Relaxed structures: ZnCdGa4O8

Hydrostatic pressure was applied to ZnCdGa4O8. The atoms and the lattice relaxed at each pressure.

ZnCdGa4O8 (F-43m), at 2.5 GPa, relaxed in PBEsol (VASP):
{"group": "F-43m", "cell": {"a": 8.465}, "sites": [["Cd", "4b", 0, 0, 0.5], ["Ga", "16e", 0.1251, 0.1251, 0.8749], ["O", "16e", 0.1133, 0.1133, 0.1133], ["O", "16e", 0.1426, 0.1426, 0.6426], ["Zn", "4c", 0.25, 0.25, 0.25]]}

ZnCdGa4O8 (F-43m), at 7.5 GPa, relaxed in PBEsol (VASP):
{"group": "F-43m", "cell": {"a": 8.395}, "sites": [["Cd", "4b", 0, 0, 0.5], ["Ga", "16e", 0.125, 0.125, 0.875], ["O", "16e", 0.1136, 0.1136, 0.1136], ["O", "16e", 0.1425, 0.1425, 0.6425], ["Zn", "4c", 0.25, 0.25, 0.25]]}
